Relaxed structures: Hf2ZrSn2Se10

In Hf2ZrSn2Se10, one Se atom in 20 (next to 1 Hf and 2 Sn) was replaced by S, Br or Sb. All runs used one cell of 30 atoms, in which the atoms and the lattice relaxed.

Hf2ZrSn2Se10 (P-1), relaxed in r2SCAN+D3(BJ):
{"group": "P-1", "cell": {"a": 3.78, "b": 7.36, "c": 14.546, "alpha": 86.89, "beta": 90.0, "gamma": 75.13}, "sites": [["Hf", "2i", 0.2901, 0.4198, 0.8993], ["Se", "2i", 0.0667, 0.8665, 0.6174], ["Se", "2i", 0.1336, 0.733, 0.9877], ["Se", "2i", 0.2722, 0.4554, 0.2159], ["Se", "2i", 0.3313, 0.3375, 0.5825], ["Se", "2i", 0.4605, 0.0788, 0.8197], ["Sn", "2i", 0.1018, 0.7964, 0.2995], ["Zr", "1f", 0.5, 0, 0.5]]}

S substituting for Se (next to 1 Hf and 2 Sn) in Hf2ZrSn2Se10 (P-1), 1 in 20, relaxed in r2SCAN+D3(BJ):
30
Lattice="-7.0968 1.8869 0.1397 -0.0001 7.5475 -0.0002 0.4913 -3.7735 -14.5137" pbc="T T T"
Se -1.383 -0.004 -14.297
Se -1.383 3.778 -14.297
Hf -3.668 0.008 -12.982
Hf -3.669 3.766 -12.98
Se -6.129 0.003 -11.763
Se -6.131 3.771 -11.768
Se -2.839 -1.887 -11.319
Se -2.834 1.887 -11.315
Sn -5.3 1.889 -10.051
Sn -5.295 5.658 -10.057
Se -0.646 -0.001 -8.935
Se -0.642 3.775 -8.937
Se -4.403 -0.001 -8.352
Se -4.416 3.774 -8.351
Zr 0.229 1.889 -7.242
Zr -6.838 0.002 -7.117
Se -2.206 1.889 -6.016
Se -2.201 5.659 -6.01
Se -5.978 1.883 -5.407
Se -5.976 5.666 -5.406
Sn -1.326 -0.009 -4.311
Sn -1.318 3.784 -4.309
Se -3.763 3.772 -3.051
Se -3.773 7.548 -3.047
S -0.601 5.663 -2.685
Se -0.461 1.885 -2.613
Hf -2.922 1.886 -1.399
Hf -2.852 5.661 -1.418
Se -5.192 1.886 -0.078
Se -5.168 5.661 -0.097

S substituting for Se (next to 1 Hf and 2 Sn) in Hf2ZrSn2Se10 (P-1), 1 in 20, relaxed in rVV10:
30
Lattice="-7.0288 1.9178 0.2849 -0.0035 7.6587 -0.0019 0.7813 -3.8259 -14.7556" pbc="T T T"
Se -1.036 -0.001 -14.449
Se -1.041 3.841 -14.449
Hf -3.37 0.017 -13.139
Hf -3.381 3.822 -13.135
Se -5.868 0.007 -11.921
Se -5.876 3.832 -11.931
Se -2.526 -1.909 -11.46
Se -2.517 1.923 -11.46
Sn -5.061 1.924 -10.124
Sn -5.05 5.747 -10.134
Se -0.522 -0.002 -9.069
Se -0.521 3.833 -9.07
Se -4.152 0.005 -8.33
Se -4.184 3.839 -8.33
Zr 0.357 1.916 -7.359
Zr -6.606 0.004 -7.102
Se -2.096 1.919 -6.132
Se -2.076 5.74 -6.116
Se -5.754 1.917 -5.367
Se -5.748 5.753 -5.368
Sn -1.219 -0.007 -4.329
Sn -1.202 3.84 -4.326
Se -3.721 3.826 -3.014
Se -3.738 7.659 -3.008
S -0.507 5.75 -2.618
Se -0.362 1.914 -2.548
Hf -2.775 5.745 -1.378
Hf -2.87 1.914 -1.345
Se -5.155 5.744 -0.051
Se -5.186 1.917 -0.029

Br substituting for Se (next to 1 Hf and 2 Sn) in Hf2ZrSn2Se10 (P-1), 1 in 20, relaxed in r2SCAN+D3(BJ):
30
Lattice="-7.087 1.8889 0.1413 0.002 7.5625 0.0007 0.4819 -3.7824 -14.6979" pbc="T T T"
Se -1.376 -0.004 -14.422
Se -1.379 3.78 -14.421
Hf -3.692 -0.016 -13.107
Hf -3.699 3.79 -13.11
Se -6.144 0.002 -11.955
Se -6.147 3.774 -11.954
Se -2.85 -1.896 -11.476
Se -2.852 1.889 -11.483
Sn -5.331 1.885 -10.2
Sn -5.358 5.67 -10.203
Se -0.668 0.002 -9.037
Se -0.68 3.781 -9.033
Se -4.429 -0.016 -8.465
Se -4.44 3.788 -8.471
Zr -6.825 0.007 -7.263
Zr -6.815 3.787 -7.226
Se -2.264 1.891 -6.22
Se -2.186 5.67 -6.068
Se -6.011 1.886 -5.485
Se -6.013 5.673 -5.483
Sn -1.375 0.101 -4.493
Sn -1.374 3.677 -4.489
Se -3.666 3.806 -3.034
Se -3.666 7.538 -3.032
Se -0.457 1.886 -2.681
Br -0.396 5.671 -2.538
Hf -2.844 1.89 -1.34
Hf -2.885 5.67 -1.309
Se -5.155 1.893 -0.103
Se -5.157 5.665 -0.096

Br substituting for Se (next to 1 Hf and 2 Sn) in Hf2ZrSn2Se10 (P-1), 1 in 20, relaxed in rVV10:
30
Lattice="-7.0699 1.9177 0.2381 0.0038 7.6844 0.0012 0.6764 -3.8442 -14.8973" pbc="T T T"
Se -1.14 -0.01 -14.594
Se -1.144 3.844 -14.591
Hf -3.457 -0.019 -13.222
Hf -3.467 3.851 -13.225
Se -5.983 0.009 -12.102
Se -5.987 3.826 -12.104
Se -2.624 -1.93 -11.586
Se -2.613 1.918 -11.596
Sn -5.196 1.915 -10.265
Sn -5.265 5.761 -10.278
Se -0.591 0.001 -9.129
Se -0.617 3.842 -9.122
Se -4.263 -0.033 -8.473
Se -4.286 3.863 -8.478
Zr -6.679 0.002 -7.266
Zr -6.68 3.838 -7.208
Se -2.203 1.925 -6.329
Se -2.125 5.762 -6.18
Se -5.869 1.911 -5.465
Se -5.873 5.765 -5.462
Sn -1.328 0.103 -4.535
Sn -1.322 3.736 -4.528
Se -3.684 3.867 -3.031
Se -3.685 7.66 -3.026
Se -0.406 1.915 -2.654
Br -0.346 5.762 -2.502
Hf -2.86 1.919 -1.32
Hf -2.885 5.762 -1.291
Se -5.173 1.926 -0.04
Se -5.167 5.753 -0.032

Sb substituting for Se (next to 1 Hf and 2 Sn) in Hf2ZrSn2Se10 (P-1), 1 in 20, relaxed in r2SCAN+D3(BJ):
30
Lattice="-6.9579 1.8897 0.2666 -0.0047 7.5328 0.0522 0.6788 -3.87 -15.2886" pbc="T T T"
Se -1.283 -0.011 -14.916
Se -1.281 3.661 -14.823
Hf -3.506 -0.102 -13.502
Hf -3.525 3.688 -13.465
Se -5.934 -0.102 -12.256
Se -5.944 3.683 -12.211
Se -2.626 -1.982 -11.888
Se -2.665 1.779 -11.848
Sn -5.094 1.773 -10.52
Sn -5.074 5.543 -10.487
Se -0.499 -0.101 -9.444
Se -0.524 3.634 -9.43
Se -4.17 -0.112 -8.861
Se -4.177 3.634 -8.811
Zr -6.572 3.702 -7.464
Zr -6.59 7.407 -7.465
Se -2.034 5.394 -6.553
Se -1.992 1.813 -6.266
Se -5.524 5.522 -5.875
Se -5.581 1.741 -5.843
Sn -1.071 -0.291 -5.105
Sn -0.913 3.635 -4.573
Se -3.493 3.859 -2.953
Se -3.931 7.606 -2.802
Se -0.399 1.717 -2.364
Sb -0.353 6.635 -2.376
Hf -2.852 1.919 -1.319
Hf -3.134 5.714 -1.167
Se -5.165 1.904 0.135
Se -5.311 5.684 0.196

Sb substituting for Se (next to 1 Hf and 2 Sn) in Hf2ZrSn2Se10 (P-1), 1 in 20, relaxed in rVV10:
30
Lattice="-6.9797 1.9353 0.3408 -0.0227 7.6521 0.04 0.8531 -3.9068 -15.4499" pbc="T T T"
Se -1.075 0.015 -15.05
Se -1.071 3.763 -14.961
Hf -3.33 -0.071 -13.58
Hf -3.335 3.75 -13.555
Se -5.817 -0.078 -12.407
Se -5.826 3.761 -12.367
Se -2.437 -1.987 -11.993
Se -2.479 1.822 -11.94
Sn -5.06 1.825 -10.568
Sn -5.039 5.654 -10.528
Se -0.458 -0.092 -9.527
Se -0.483 3.706 -9.509
Se -4.081 -0.069 -8.859
Se -4.095 3.703 -8.815
Zr -6.527 3.804 -7.438
Zr -6.551 7.595 -7.439
Se -2.04 5.498 -6.696
Se -2.006 1.868 -6.434
Se -5.57 1.811 -5.781
Se -5.452 5.651 -5.849
Sn -1.159 -0.261 -5.09
Sn -0.921 3.717 -4.683
Se -3.537 3.925 -2.951
Se -3.896 7.714 -2.846
Se -0.346 1.769 -2.4
Sb -0.217 6.749 -2.302
Hf -2.812 1.96 -1.333
Hf -3.122 5.794 -1.142
Se -5.158 1.904 0.157
Se -5.332 5.771 0.211
